Relaxed structures: MgAg4Cd2Sn

A uniaxial stress strained MgAg4Cd2Sn along [0001]. Positive strain is tensile. Indices refer to the conventional cell of the ordered crystal (R-3m). On the cubic axes of the simpler crystal in which Mg and Sn aren't told apart, [0001] is of the type <111>. The atoms and the rest of the lattice relaxed, so that the only stress is the imposed one.

MgAg4Cd2Sn (R-3m), -0.5% uniaxial strain along [0001], relaxed in PBE (VASP):
{"group": "R-3m", "cell": {"a": 4.807, "c": 23.919}, "sites": [["Ag", "6c", 0, 0, 0.1211], ["Ag", "6c", 0, 0, 0.3738], ["Cd", "6c", 0, 0, 0.2544], ["Mg", "3a", 0, 0, 0], ["Sn", "3b", 0, 0, 0.5]]}

MgAg4Cd2Sn (R-3m), -1% uniaxial strain along [0001], relaxed in PBE (VASP):
{"group": "R-3m", "cell": {"a": 4.814, "c": 23.798}, "sites": [["Ag", "6c", 0, 0, 0.1213], ["Ag", "6c", 0, 0, 0.3738], ["Cd", "6c", 0, 0, 0.2542], ["Mg", "3a", 0, 0, 0], ["Sn", "3b", 0, 0, 0.5]]}

MgAg4Cd2Sn (R-3m), -1.5% uniaxial strain along [0001], relaxed in PBE (VASP):
{"group": "R-3m", "cell": {"a": 4.821, "c": 23.678}, "sites": [["Ag", "6c", 0, 0, 0.1215], ["Ag", "6c", 0, 0, 0.3739], ["Cd", "6c", 0, 0, 0.254], ["Mg", "3a", 0, 0, 0], ["Sn", "3b", 0, 0, 0.5]]}

MgAg4Cd2Sn (R-3m), -1.5% uniaxial strain along [0001], other dimensions held, relaxed in PBE (VASP):
{"group": "R-3m", "cell": {"a": 4.801, "c": 23.678}, "sites": [["Ag", "6c", 0, 0, 0.1215], ["Ag", "6c", 0, 0, 0.3738], ["Cd", "6c", 0, 0, 0.2541], ["Mg", "3a", 0, 0, 0], ["Sn", "3b", 0, 0, 0.5]]}
